Relaxed structures from a DFT study of interstitial Ti in La2O3 (P-3m1)

They can include metastable forms and reference structures, such as a clean host or a free molecule. Learned potentials proposed many of the starting structures, and made any amorphous part.

A periodic cell (La48O72Ti, charge +2, atomic moments summing to 1.7 μB), relaxed in r2SCAN:
121
Lattice="-11.8058 -6.8161 0 0 -13.6322 0 -7.8705 0 12.2532" pbc="T T T"
O -9.853 -17.036 0.028
O -7.871 -13.632 0.021
O -3.931 -13.648 0.029
O -9.826 -10.213 0.028
O -5.877 -10.237 0.002
O -1.969 -10.23 0.024
O -7.875 -6.813 0.024
O 0 -6.788 0
O -5.928 -3.423 0
O -1.962 -3.406 0.025
O -3.935 -6.817 0.051
La -11.809 -18.028 1.326
La -9.706 -8.024 1.328
La -2.095 -1.214 1.329
La -5.928 -14.784 1.514
La -9.838 -14.74 1.514
La -7.845 -11.374 1.514
La -3.887 -11.396 1.524
La -11.8 -11.3 1.523
La -5.872 -7.961 1.514
La -1.975 -7.922 1.515
La -7.925 -4.569 1.523
La -3.957 -4.566 1.514
O -11.81 -15.896 2.193
O -7.883 -15.917 2.166
O -1.78 -12.608 2.158
O -9.843 -12.479 2.166
O -5.886 -12.501 2.166
O -7.86 -9.089 2.193
O -3.925 -9.11 2.169
O -11.802 -8.867 2.157
O -10.028 -5.787 2.157
O -5.926 -5.678 2.168
O -1.953 -5.661 2.169
O -3.941 -2.281 2.194
Ti -11.805 -6.816 3.042
O -11.801 -11.366 3.929
O -3.944 -11.361 3.93
O -7.867 -4.537 3.929
O -11.809 -18.402 3.953
O -13.768 -14.785 3.959
O -9.852 -14.787 3.956
O -5.88 -14.771 3.956
O -7.88 -11.338 3.955
O -5.919 -7.948 3.958
O -13.578 -7.843 3.952
O -10.03 -7.837 3.952
O -3.923 -4.532 3.958
La -11.811 -15.965 4.599
La -7.849 -15.883 4.609
La -13.772 -12.524 4.609
La -9.83 -12.525 4.609
La -5.933 -12.488 4.609
La -7.92 -9.052 4.598
La -3.959 -9.075 4.61
La -5.879 -5.666 4.609
La -3.88 -2.247 4.599
La -13.9 -19.244 4.788
La -11.802 -9.23 4.789
La -9.715 -5.605 4.788
O -13.781 -17.055 6.092
O -9.847 -17.045 6.096
O -11.805 -13.66 6.123
O -7.87 -13.632 6.074
O -13.757 -10.224 6.092
O -9.837 -10.214 6.096
O -5.929 -10.212 6.122
O -7.878 -6.802 6.092
O -3.935 -6.816 6.102
O -5.88 -3.394 6.123
O -3.928 -0.006 6.096
O -11.805 -6.818 6.244
La -13.779 -14.773 7.621
La -9.856 -14.781 7.614
La -15.734 -11.363 7.621
La -7.873 -11.338 7.614
La -5.904 -7.946 7.62
La -5.883 -1.146 7.614
La -15.783 -18.153 7.675
La -11.805 -11.408 7.676
La -13.744 -7.94 7.661
La -9.864 -7.933 7.661
La -11.811 -4.577 7.661
La -7.829 -4.521 7.676
O -15.748 -15.898 8.292
O -11.823 -15.926 8.283
O -13.776 -12.507 8.293
O -9.819 -12.512 8.283
O -5.926 -12.506 8.283
O -15.715 -9.093 8.283
O -11.802 -9.128 8.297
O -7.88 -9.063 8.282
O -13.81 -5.664 8.296
O -9.806 -5.657 8.297
O -5.892 -5.678 8.292
O -7.867 -2.249 8.283
O -15.768 -18.172 10.093
O -17.706 -14.757 10.081
O -13.785 -14.771 10.082
O -9.871 -14.791 10.081
O -15.732 -11.367 10.082
O -11.797 -11.385 10.093
O -7.874 -11.321 10.081
O -17.674 -7.968 10.08
O -13.75 -7.944 10.093
O -9.858 -7.935 10.093
O -11.811 -4.569 10.094
O -7.853 -4.523 10.094
La -17.738 -19.324 10.716
La -11.849 -15.93 10.699
La -9.813 -12.515 10.715
La -15.699 -9.112 10.699
La -7.871 -9.038 10.698
La -7.867 -2.241 10.715
La -15.75 -15.902 10.753
La -17.702 -12.49 10.754
La -13.772 -12.503 10.754
La -11.803 -9.11 10.762
La -13.795 -5.672 10.763
La -9.821 -5.666 10.763
O -7.872 -13.631 12.135

A periodic cell (La48O72Ti, atomic moments summing to 1.8 μB), relaxed in r2SCAN:
121
Lattice="-11.8058 -6.8161 0 0 -13.6322 0 -7.8705 0 12.2532" pbc="T T T"
O -9.839 -17.024 0.011
O -7.871 -13.632 0.021
O -3.95 -13.628 0.007
O -9.83 -10.219 0.014
O -1.984 -10.231 0.007
O -7.866 -6.809 0.008
O -1.952 -3.43 0.004
O -3.938 -6.815 0.051
La -11.816 -18.068 1.364
La -9.745 -8.007 1.37
La -2.055 -1.188 1.36
La -5.921 -14.78 1.517
La -9.835 -14.744 1.515
La -7.853 -11.366 1.52
La -3.871 -11.402 1.528
La -11.799 -11.282 1.532
La -5.877 -7.954 1.514
La -1.976 -7.934 1.519
La -7.94 -4.576 1.532
La -3.955 -4.564 1.512
O -11.798 -15.88 2.171
O -7.877 -15.915 2.171
O -1.825 -12.586 2.185
O -9.846 -12.485 2.167
O -5.893 -12.499 2.167
O -7.846 -9.086 2.173
O -3.936 -9.106 2.169
O -11.806 -8.923 2.184
O -9.973 -5.753 2.176
O -5.924 -5.672 2.168
O -1.956 -5.667 2.165
O -3.946 -2.288 2.175
Ti -11.806 -6.815 3.063
O -11.806 -18.339 3.942
O -9.981 -7.861 3.942
O -13.766 -14.778 3.959
O -9.85 -14.778 3.961
O -5.882 -14.775 3.957
O -11.814 -11.382 3.954
O -3.959 -11.359 3.953
O -7.87 -11.34 3.958
O -13.639 -7.878 3.951
O -5.913 -7.947 3.958
O -7.86 -4.527 3.951
O -3.929 -4.533 3.955
La -11.813 -15.98 4.594
La -7.853 -15.883 4.612
La -13.776 -12.519 4.611
La -9.831 -12.512 4.607
La -5.928 -12.492 4.611
La -3.953 -9.08 4.606
La -7.935 -9.044 4.598
La -5.885 -5.667 4.61
La -3.867 -2.24 4.594
La -13.867 -19.255 4.756
La -11.795 -9.194 4.762
La -9.751 -5.626 4.766
O -13.781 -17.042 6.112
O -9.855 -17.016 6.121
O -11.811 -13.655 6.138
O -7.868 -13.63 6.075
O -13.772 -10.239 6.116
O -9.822 -10.215 6.119
O -5.92 -10.212 6.138
O -7.855 -6.819 6.12
O -3.936 -6.814 6.106
O -5.882 -3.398 6.133
O -3.941 -0.006 6.117
O -11.795 -6.811 6.362
La -13.778 -14.777 7.628
La -9.863 -14.79 7.603
La -15.728 -11.357 7.628
La -7.877 -11.329 7.611
La -5.912 -7.942 7.622
La -5.875 -1.145 7.612
La -15.779 -18.156 7.661
La -11.806 -11.398 7.659
La -13.736 -7.937 7.664
La -9.866 -7.927 7.676
La -11.811 -4.58 7.673
La -7.837 -4.527 7.656
O -15.752 -15.897 8.293
O -11.83 -15.923 8.297
O -13.775 -12.509 8.297
O -9.821 -12.516 8.274
O -5.927 -12.504 8.281
O -15.714 -9.093 8.294
O -11.803 -9.13 8.315
O -7.874 -9.062 8.298
O -13.817 -5.661 8.313
O -5.889 -5.67 8.295
O -9.801 -5.649 8.321
O -7.862 -2.249 8.275
O -15.768 -18.168 10.084
O -17.708 -14.754 10.082
O -13.787 -14.775 10.085
O -9.876 -14.797 10.057
O -15.731 -11.364 10.086
O -11.803 -11.385 10.082
O -7.873 -11.317 10.065
O -17.666 -7.969 10.065
O -13.75 -7.942 10.098
O -9.855 -7.93 10.106
O -11.815 -4.565 10.103
O -7.847 -4.525 10.082
La -17.746 -19.326 10.715
La -11.839 -15.92 10.723
La -9.811 -12.519 10.703
La -15.704 -9.105 10.718
La -7.871 -9.049 10.72
La -7.865 -2.234 10.705
La -15.753 -15.904 10.752
La -17.705 -12.486 10.752
La -13.766 -12.503 10.759
La -11.8 -9.117 10.769
La -13.801 -5.669 10.766
La -9.814 -5.657 10.775
O -7.881 -13.635 12.017
O -13.795 -17.049 12.244
O -13.757 -10.234 12.241
O -7.867 -6.791 12.242

A periodic cell (La48O72Ti, charge -2), relaxed in r2SCAN:
121
Lattice="-11.8058 -6.8161 0 0 -13.6322 0 -7.8705 0 12.2532" pbc="T T T"
O -3.937 -13.641 0.033
O -11.808 -13.636 0.067
La -9.889 -7.993 1.355
La -5.85 -7.989 1.355
La -7.88 -4.475 1.357
La -11.718 -18.238 1.546
La -9.854 -14.755 1.525
La -5.904 -14.754 1.521
La -11.823 -11.38 1.525
La -3.918 -11.374 1.519
La -7.867 -11.265 1.546
La -1.953 -7.956 1.521
La -4.036 -4.595 1.545
La -1.985 -1.152 1.522
O -11.812 -15.926 2.181
O -7.879 -15.87 2.157
O -9.83 -12.491 2.179
O -5.907 -12.492 2.177
O -1.958 -12.504 2.179
O -11.828 -9.11 2.156
O -3.91 -9.105 2.155
O -7.871 -8.957 2.198
O -9.712 -5.763 2.196
O -6.043 -5.758 2.187
O -1.99 -5.676 2.18
O -3.942 -2.286 2.181
Ti -7.873 -6.821 3.044
O -9.715 -7.891 3.905
O -6.025 -7.885 3.894
O -7.876 -4.67 3.892
O -11.819 -18.178 3.976
O -13.784 -14.768 3.959
O -9.842 -14.777 3.965
O -5.916 -14.779 3.96
O -11.809 -11.359 3.959
O -7.867 -11.384 3.976
O -3.934 -11.349 3.956
O -13.762 -7.964 3.957
O -3.938 -4.539 3.977
La -13.79 -19.315 4.612
La -7.879 -16.006 4.587
La -11.827 -15.908 4.614
La -13.772 -12.488 4.612
La -9.838 -12.511 4.613
La -5.895 -12.515 4.61
La -11.715 -9.048 4.589
La -4.027 -9.035 4.588
La -3.926 -2.264 4.611
La -7.867 -9.133 4.773
La -9.868 -5.667 4.773
La -5.888 -5.666 4.776
O -9.823 -17.001 6.144
O -15.712 -13.671 6.14
O -11.811 -13.633 6.112
O -3.937 -13.633 6.075
O -9.887 -10.239 6.137
O -5.838 -10.226 6.143
O -11.838 -6.88 6.141
O -5.947 -3.357 6.144
O -13.778 -17.041 6.152
O -7.872 -13.647 6.154
O -13.774 -10.224 6.153
O -7.877 -6.816 6.422
La -15.749 -18.14 7.615
La -13.791 -14.765 7.629
La -9.843 -14.785 7.628
La -11.795 -11.357 7.627
La -7.872 -11.399 7.636
La -15.711 -11.347 7.635
La -13.739 -7.973 7.613
La -11.841 -4.526 7.638
La -5.94 -1.161 7.613
La -9.809 -7.944 7.689
La -5.929 -7.933 7.689
La -7.881 -4.577 7.692
O -15.743 -15.885 8.331
O -11.821 -15.899 8.295
O -13.764 -12.494 8.295
O -9.841 -12.514 8.293
O -5.887 -12.519 8.282
O -15.745 -9.066 8.276
O -11.788 -9.106 8.329
O -7.866 -9.149 8.32
O -13.801 -5.698 8.28
O -9.897 -5.66 8.323
O -5.861 -5.646 8.319
O -7.897 -2.283 8.332
O -15.75 -18.127 10.076
O -17.727 -14.75 10.111
O -13.773 -14.754 10.089
O -9.861 -14.776 10.087
O -11.796 -11.38 10.087
O -7.869 -11.389 10.062
O -15.724 -11.349 10.06
O -17.756 -7.991 10.075
O -13.726 -7.98 10.074
O -9.816 -7.948 10.113
O -7.877 -4.57 10.116
O -11.833 -4.538 10.065
La -17.685 -19.341 10.705
La -15.741 -15.871 10.749
La -15.739 -9.058 10.702
La -11.775 -9.119 10.746
La -13.812 -5.699 10.704
La -7.915 -2.288 10.75
La -11.825 -15.919 10.756
La -17.68 -12.473 10.777
La -13.78 -12.483 10.755
La -9.823 -12.507 10.754
La -7.864 -9.133 10.777
La -9.881 -5.671 10.779
O -15.742 -6.825 11.965
O -17.773 -17.032 12.247
O -15.74 -13.615 12.231
O -7.918 -13.612 12.247
O -17.687 -10.287 12.248
O -13.781 -10.28 12.246
O -9.836 -10.239 12.23
O -11.768 -6.773 12.248
O -9.854 -3.415 12.232
O -13.732 -3.385 12.25

A periodic cell (La48O72Ti, charge -1, atomic moments summing to 1.1 μB), relaxed in r2SCAN:
121
Lattice="-11.8058 -6.8161 0 0 -13.6322 0 -7.8705 0 12.2532" pbc="T T T"
O -9.816 -17.02 -0.001
O -7.87 -13.633 0.017
O -3.957 -13.625 0.001
O -9.832 -10.243 -0.001
O -1.952 -3.436 -0.001
O -3.937 -6.815 0.05
La -11.81 -18.075 1.364
La -9.746 -7.999 1.371
La -2.054 -1.189 1.371
La -5.919 -14.775 1.516
La -9.836 -14.749 1.518
La -7.851 -11.368 1.515
La -3.858 -11.408 1.532
La -11.8 -11.267 1.536
La -5.88 -7.951 1.518
La -1.98 -7.933 1.521
La -7.952 -4.58 1.532
La -3.95 -4.562 1.517
O -11.81 -15.867 2.17
O -7.871 -15.91 2.168
O -1.818 -12.589 2.189
O -9.843 -12.488 2.161
O -5.894 -12.497 2.166
O -7.839 -9.1 2.169
O -3.939 -9.104 2.17
O -11.803 -8.91 2.185
O -9.99 -5.764 2.184
O -5.919 -5.67 2.169
O -1.952 -5.67 2.164
O -3.959 -2.292 2.168
Ti -11.805 -6.814 3.062
O -11.808 -18.351 3.939
O -13.621 -7.865 3.94
O -9.987 -7.856 3.936
O -13.768 -14.773 3.963
O -9.852 -14.775 3.96
O -5.886 -14.774 3.956
O -11.801 -11.394 3.954
O -7.866 -11.341 3.955
O -3.965 -11.345 3.956
O -5.912 -7.948 3.958
O -7.845 -4.521 3.956
O -3.934 -4.535 3.956
La -11.811 -15.994 4.588
La -7.854 -15.883 4.606
La -13.775 -12.512 4.606
La -9.825 -12.512 4.603
La -5.924 -12.494 4.607
La -3.955 -9.076 4.61
La -7.947 -9.037 4.593
La -5.885 -5.669 4.608
La -3.853 -2.232 4.593
La -13.865 -19.262 4.754
La -11.801 -9.185 4.76
La -9.751 -5.624 4.753
O -13.778 -17.018 6.125
O -9.854 -17.009 6.125
O -11.806 -13.65 6.145
O -7.867 -13.63 6.073
O -13.794 -10.241 6.125
O -9.799 -10.226 6.13
O -5.916 -10.209 6.145
O -7.846 -6.819 6.124
O -3.937 -6.811 6.108
O -5.888 -3.398 6.145
O -3.956 -0.027 6.127
O -11.803 -6.813 6.386
La -13.775 -14.779 7.622
La -9.866 -14.787 7.605
La -15.727 -11.354 7.625
La -11.805 -11.396 7.648
La -7.877 -11.323 7.608
La -5.912 -7.94 7.626
La -5.872 -1.146 7.607
La -15.775 -18.154 7.651
La -13.738 -7.938 7.67
La -9.865 -7.925 7.67
La -11.812 -4.581 7.669
La -7.835 -4.523 7.652
O -15.753 -15.895 8.295
O -11.826 -15.922 8.301
O -13.772 -12.51 8.295
O -9.818 -12.516 8.278
O -5.928 -12.504 8.278
O -15.717 -9.095 8.303
O -11.8 -9.133 8.314
O -7.874 -9.059 8.304
O -13.818 -5.661 8.315
O -5.89 -5.669 8.298
O -9.799 -5.647 8.316
O -7.866 -2.246 8.278
O -15.765 -18.165 10.074
O -17.709 -14.75 10.084
O -13.784 -14.775 10.081
O -9.877 -14.797 10.061
O -15.728 -11.365 10.083
O -11.801 -11.386 10.074
O -7.875 -11.312 10.063
O -17.664 -7.969 10.062
O -13.748 -7.942 10.099
O -9.857 -7.929 10.099
O -11.81 -4.567 10.099
O -7.85 -4.524 10.077
La -17.744 -19.323 10.707
La -11.84 -15.922 10.727
La -9.81 -12.519 10.706
La -15.707 -9.107 10.727
La -7.871 -9.048 10.73
La -7.864 -2.232 10.708
La -15.754 -15.906 10.754
La -17.706 -12.481 10.756
La -13.763 -12.504 10.752
La -11.799 -9.122 10.77
La -13.804 -5.666 10.769
La -9.811 -5.658 10.772
O -7.872 -13.632 11.991
O -13.788 -17.047 12.232
O -13.76 -10.236 12.233
O -9.877 -10.218 12.248
O -7.87 -6.794 12.232
O -15.72 -6.786 12.25

A periodic cell (La48O72Ti, charge +1, atomic moments summing to 2.4 μB), relaxed in r2SCAN:
121
Lattice="-11.8058 -6.8161 0 0 -13.6322 0 -7.8705 0 12.2532" pbc="T T T"
O -9.852 -17.035 0.02
O -7.872 -13.633 0.021
O -3.933 -13.649 0.021
O -9.825 -10.216 0.02
O -1.971 -10.232 0.017
O -7.877 -6.811 0.016
O -1.961 -3.408 0.017
O -3.935 -6.817 0.054
La -11.81 -18.067 1.357
La -9.742 -8.005 1.358
La -2.061 -1.197 1.358
La -5.923 -14.784 1.514
La -9.841 -14.745 1.514
La -7.848 -11.37 1.514
La -3.884 -11.399 1.528
La -11.799 -11.298 1.526
La -5.878 -7.959 1.513
La -1.975 -7.928 1.515
La -7.93 -4.571 1.526
La -3.954 -4.565 1.514
O -11.811 -15.897 2.178
O -7.882 -15.915 2.168
O -1.838 -12.577 2.178
O -9.841 -12.482 2.169
O -5.889 -12.503 2.169
O -7.861 -9.088 2.178
O -3.928 -9.11 2.17
O -11.802 -8.938 2.178
O -9.972 -5.754 2.178
O -5.925 -5.677 2.169
O -1.953 -5.664 2.169
O -3.94 -2.282 2.179
Ti -11.806 -6.817 3.063
O -11.81 -18.328 3.948
O -11.801 -11.369 3.946
O -3.946 -11.361 3.948
O -13.641 -7.881 3.949
O -9.969 -7.873 3.949
O -7.867 -4.536 3.946
O -13.771 -14.784 3.957
O -9.852 -14.786 3.955
O -5.881 -14.773 3.955
O -7.878 -11.34 3.955
O -5.918 -7.947 3.955
O -3.924 -4.535 3.956
La -11.812 -15.968 4.599
La -7.853 -15.886 4.61
La -13.771 -12.521 4.611
La -9.83 -12.523 4.611
La -5.929 -12.491 4.611
La -7.922 -9.051 4.598
La -3.958 -9.079 4.612
La -5.883 -5.666 4.611
La -3.877 -2.248 4.598
La -13.871 -19.262 4.767
La -11.803 -9.2 4.768
La -9.745 -5.621 4.768
O -13.785 -17.05 6.104
O -9.846 -17.043 6.108
O -11.809 -13.657 6.127
O -7.87 -13.634 6.071
O -13.76 -10.232 6.105
O -9.836 -10.218 6.108
O -5.925 -10.211 6.127
O -7.872 -6.801 6.104
O -3.935 -6.816 6.104
O -5.88 -3.399 6.127
O -3.931 -0.007 6.108
O -11.806 -6.817 6.34
La -13.777 -14.775 7.624
La -9.86 -14.787 7.611
La -15.731 -11.361 7.625
La -7.875 -11.334 7.61
La -5.908 -7.945 7.624
La -5.877 -1.148 7.609
La -15.777 -18.156 7.664
La -11.806 -11.402 7.666
La -13.737 -7.939 7.668
La -9.869 -7.93 7.667
La -11.812 -4.583 7.668
La -7.834 -4.526 7.665
O -15.75 -15.897 8.292
O -11.826 -15.925 8.289
O -13.775 -12.509 8.295
O -9.82 -12.513 8.277
O -5.926 -12.506 8.274
O -15.714 -9.097 8.288
O -11.801 -9.134 8.314
O -7.878 -9.062 8.289
O -13.816 -5.663 8.313
O -9.802 -5.654 8.313
O -5.891 -5.677 8.294
O -7.866 -2.25 8.275
O -15.769 -18.169 10.087
O -17.708 -14.757 10.083
O -13.785 -14.773 10.084
O -9.875 -14.797 10.064
O -15.731 -11.368 10.085
O -11.799 -11.388 10.089
O -7.876 -11.316 10.063
O -17.669 -7.971 10.062
O -13.751 -7.945 10.102
O -9.857 -7.936 10.102
O -11.811 -4.569 10.102
O -7.85 -4.526 10.088
La -17.746 -19.327 10.709
La -11.842 -15.925 10.712
La -9.809 -12.521 10.711
La -15.707 -9.108 10.711
La -7.87 -9.048 10.712
La -7.864 -2.235 10.709
La -15.752 -15.905 10.752
La -17.704 -12.489 10.753
La -13.769 -12.505 10.754
La -11.802 -9.116 10.768
La -13.8 -5.669 10.767
La -9.817 -5.664 10.767
O -7.871 -13.633 12.038
O -13.798 -17.051 12.25
O -13.753 -10.239 12.252
O -7.868 -6.791 12.251

A periodic cell (La48O72Ti, charge +3, atomic moments summing to 0.9 μB), relaxed in r2SCAN:
121
Lattice="-11.8058 -6.8161 0 0 -13.6322 0 -7.8705 0 12.2532" pbc="T T T"
O -9.8 -17.015 0.048
O -7.875 -13.615 0.009
O -3.843 -13.597 0.042
O -9.832 -10.259 0.026
O -5.846 -10.228 0.008
O -2.055 -10.194 0.019
O -7.864 -6.723 0.044
O -5.941 -3.423 0.016
O -1.873 -3.351 0.026
O -3.918 -6.779 0.093
La -11.879 -17.942 1.038
La -9.68 -8.085 1.069
La -1.986 -1.127 1.383
La -5.888 -14.769 1.515
La -9.82 -14.744 1.507
La -7.841 -11.364 1.51
La -3.894 -11.359 1.511
La -11.78 -11.3 1.508
La -5.869 -7.92 1.505
La -1.997 -7.885 1.507
La -7.922 -4.545 1.525
La -3.939 -4.535 1.518
O -10.28 -5.896 1.974
O -11.818 -15.943 2.143
O -5.881 -12.489 2.148
O -7.854 -15.902 2.17
O -9.833 -12.479 2.159
O -1.568 -12.534 2.212
O -3.935 -9.083 2.171
O -7.914 -9.034 2.152
O -11.656 -8.694 2.209
O -5.925 -5.632 2.175
O -1.939 -5.631 2.175
O -3.877 -2.237 2.186
Ti -11.576 -6.647 3.082
O -13.751 -14.779 3.941
O -9.863 -14.775 3.916
O -5.854 -14.76 3.938
O -3.933 -11.353 3.906
O -11.791 -11.328 3.911
O -7.879 -11.291 3.926
O -5.925 -7.934 3.921
O -7.951 -4.559 3.929
O -13.532 -7.794 3.984
O -3.911 -4.503 3.957
O -10.102 -7.653 4.135
O -11.717 -18.525 4.151
La -11.797 -15.984 4.561
La -7.844 -15.856 4.599
La -13.759 -12.514 4.598
La -9.816 -12.51 4.592
La -5.944 -12.473 4.596
La -3.957 -9.053 4.592
La -7.935 -9.003 4.573
La -5.881 -5.65 4.594
La -3.863 -2.224 4.592
La -13.918 -19.225 4.82
La -11.806 -9.213 4.806
La -9.658 -5.546 5.121
O -7.852 -13.6 5.994
O -13.794 -17.05 6.084
O -9.837 -16.91 6.085
O -11.8 -13.66 6.104
O -3.936 -13.604 6.1
O -13.737 -10.221 6.08
O -9.818 -10.163 6.079
O -5.951 -10.19 6.119
O -7.751 -6.798 6.093
O -3.946 -6.806 6.072
O -5.886 -3.373 6.125
O -11.876 -6.842 6.437
La -13.777 -14.769 7.606
La -9.881 -14.781 7.56
La -15.709 -11.356 7.589
La -7.876 -11.294 7.595
La -5.894 -7.917 7.595
La -5.862 -1.121 7.597
La -15.796 -18.124 7.679
La -11.818 -11.405 7.663
La -13.722 -7.904 7.67
La -9.905 -7.933 7.666
La -11.855 -4.564 7.688
La -7.741 -4.47 7.708
O -9.805 -12.484 8.234
O -9.769 -5.609 8.167
O -15.741 -15.876 8.289
O -11.85 -15.921 8.277
O -13.777 -12.51 8.276
O -5.952 -12.489 8.287
O -15.716 -9.087 8.273
O -11.803 -9.142 8.319
O -7.885 -9.032 8.281
O -5.846 -5.654 8.304
O -13.841 -5.625 8.334
O -7.841 -2.198 8.262
O -9.915 -14.798 9.982
O -15.786 -18.146 10.086
O -13.768 -14.758 10.099
O -17.703 -14.732 10.077
O -15.704 -11.352 10.068
O -11.818 -11.38 10.065
O -17.634 -7.966 10.143
O -13.739 -7.916 10.11
O -9.87 -7.882 10.071
O -11.795 -4.554 10.104
O -7.837 -4.512 10.065
O -7.885 -11.255 10.152
La -9.84 -12.545 10.647
La -15.65 -9.121 10.646
La -7.871 -8.955 10.638
La -17.741 -19.301 10.674
La -11.838 -15.909 10.703
La -13.768 -12.498 10.748
La -9.802 -5.63 10.746
La -7.917 -2.203 10.664
La -15.742 -15.877 10.753
La -17.674 -12.469 10.755
La -11.8 -9.11 10.761
La -13.806 -5.635 10.776
O -7.992 -13.679 11.949
O -7.894 -6.727 12.243

A periodic cell (La24O36Ti, charge +4), relaxed in r2SCAN:
61
Lattice="7.8705 0 -6.1266 -3.9353 6.8161 -6.1266 3.9353 6.8161 6.1266" pbc="T T T"
O 4.419 4.826 -9.836
Ti 5.881 5.692 -9.188
O 2.037 5.572 -8.402
O 4.04 9.131 -8.141
La 1.975 7.908 -7.599
O 5.873 5.695 -7.392
La 3.668 4.514 -7.215
La 5.978 8.209 -7.202
O 0.008 6.853 -6.184
O 1.688 3.606 -6.132
O 1.814 10.127 -6.088
O 6.194 10.373 -6.124
O 6.076 3.122 -5.974
O 3.553 6.817 -5.983
La -1.983 5.696 -5.782
La -0.055 9.047 -4.671
La 5.941 12.507 -4.681
La 4.069 2.19 -4.628
La 5.894 5.683 -4.598
La 3.76 9.018 -4.631
La 7.911 2.175 -4.467
La 1.823 5.698 -4.474
La 7.917 9.206 -4.466
O 3.902 4.536 -4.067
O 7.885 4.55 -4.056
O 5.878 7.985 -4.082
O 3.93 11.338 -4.109
O 5.976 1.073 -3.871
O 1.841 7.925 -3.865
O -0.504 4.86 -3.705
O -2.005 7.396 -3.701
O 3.975 2.292 -2.261
O 0.037 2.427 -2.269
O 9.783 5.753 -2.256
O 3.896 9.038 -2.264
O -0.159 9.083 -2.261
O 5.889 5.69 -2.161
O 1.953 12.51 -2.148
O 1.92 5.563 -2.03
O 7.759 9.184 -2.027
La 1.968 1.289 -1.759
La -0.153 11.331 -1.758
La 4.024 11.272 -1.761
La 3.967 4.502 -1.536
La 7.882 4.623 -1.536
La 5.808 7.947 -1.533
La 1.896 7.952 -1.469
La 9.857 8.03 -1.468
La 0.144 4.368 -1.075
O 1.951 10.208 -0.068
O 1.92 3.107 -0.003
O 7.997 6.773 0.034
O 3.893 6.987 0.034
O 0.154 7.119 0.128
La 5.884 5.697 1.424
La 1.956 5.865 1.5
La 3.893 9.16 1.451
O 3.882 4.56 2.023
O 5.905 7.998 2.025
O 1.967 8.078 2.253
O 3.896 6.847 6.064

A periodic cell (La48O72Ti, charge +4), relaxed in r2SCAN:
121
Lattice="-11.8058 -6.8161 0 0 -13.6322 0 -7.8705 0 12.2532" pbc="T T T"
O -11.817 -20.356 0.024
O -7.91 -13.685 0.003
O -3.97 -13.57 0.004
O -9.915 -10.276 0.024
O -7.794 -6.852 0.025
O -5.841 -3.41 0.003
O -10.067 -16.901 0.073
O -5.676 -10.101 0.073
O -1.98 -3.669 0.073
La -1.97 -7.95 0.296
La -11.819 -18.147 1.531
La -9.86 -14.776 1.51
La -5.907 -14.767 1.485
La -11.829 -11.379 1.53
La -7.903 -11.38 1.512
La -3.937 -11.338 1.51
La -9.842 -7.95 1.506
La -5.88 -7.96 1.53
La -7.843 -4.558 1.511
La -3.924 -4.557 1.509
La -1.974 -1.1 1.51
O -7.896 -15.911 2.123
O -5.902 -12.471 2.125
O -11.824 -9.099 2.128
O -7.857 -9.094 2.129
O -9.846 -5.659 2.13
O -3.921 -2.288 2.123
O -9.877 -12.515 2.155
O -1.971 -12.455 2.154
O -5.873 -5.7 2.154
O -12.284 -15.624 2.373
O -3.462 -8.816 2.373
O -1.976 -6.228 2.373
Ti -1.973 -7.951 2.983
O -11.753 -18.089 3.948
O -9.88 -14.843 3.915
O -5.906 -14.767 3.906
O -11.912 -11.35 3.947
O -7.898 -11.375 3.913
O -3.985 -11.287 3.916
O -5.864 -8.044 3.948
O -13.78 -7.922 3.91
O -9.843 -7.95 3.928
O -7.849 -4.555 3.913
O -3.854 -4.539 3.915
La -13.782 -19.274 4.603
La -7.844 -15.916 4.577
La -9.874 -12.517 4.603
La -5.932 -12.514 4.576
La -7.904 -9.117 4.592
La -11.822 -9.047 4.592
La -9.803 -5.688 4.593
La -5.873 -5.694 4.602
La -3.942 -2.239 4.577
O -13.778 -14.767 4.761
La -11.584 -16.001 4.949
La -13.803 -12.25 4.949
La -4.138 -9.233 4.949
O -7.885 -13.619 6.109
O -3.924 -13.628 6.11
O -9.847 -10.25 6.095
O -5.933 -10.305 6.069
O -13.836 -10.157 6.067
O -11.835 -6.799 6.097
O -7.85 -6.804 6.097
O -9.756 -3.386 6.069
O -5.91 -3.422 6.11
O -13.796 -17.276 6.184
O -11.593 -13.528 6.182
O -4.137 -6.68 6.181
La -13.778 -14.766 7.594
La -11.707 -11.405 7.625
La -7.846 -11.402 7.581
La -13.829 -7.953 7.583
La -9.843 -7.949 7.586
La -5.918 -7.84 7.624
La -11.903 -4.606 7.625
La -7.851 -4.497 7.581
La -5.907 -1.136 7.626
La -15.741 -18.238 7.705
La -9.79 -14.73 7.705
La -15.803 -11.333 7.703
O -15.745 -15.901 8.173
O -11.811 -15.903 8.174
O -13.776 -12.494 8.169
O -11.819 -9.092 8.214
O -7.866 -9.092 8.212
O -9.843 -5.666 8.213
O -5.901 -12.531 8.322
O -15.779 -9.076 8.323
O -7.846 -2.248 8.323
O -9.784 -12.5 8.369
O -13.812 -5.726 8.37
O -5.932 -5.627 8.369
O -17.66 -14.752 10.023
O -13.778 -14.766 10.035
O -11.824 -11.412 10.023
O -7.834 -11.389 10.033
O -13.825 -7.972 10.034
O -11.851 -4.504 10.024
O -7.869 -4.492 10.032
O -17.712 -7.951 10.142
O -15.785 -18.139 10.169
O -9.854 -14.818 10.169
O -15.696 -11.345 10.166
O -9.842 -7.949 10.163
La -7.713 -9.183 10.549
La -11.975 -9.179 10.552
La -9.841 -5.489 10.551
La -15.725 -15.864 10.726
La -11.854 -15.903 10.726
La -13.754 -12.53 10.724
La -17.734 -19.343 10.77
La -17.718 -12.469 10.773
La -9.818 -12.504 10.774
La -15.764 -9.055 10.77
La -13.8 -5.696 10.774
La -7.836 -2.272 10.769
O -9.827 -10.26 12.191
O -11.851 -6.808 12.193
O -7.848 -6.782 12.193
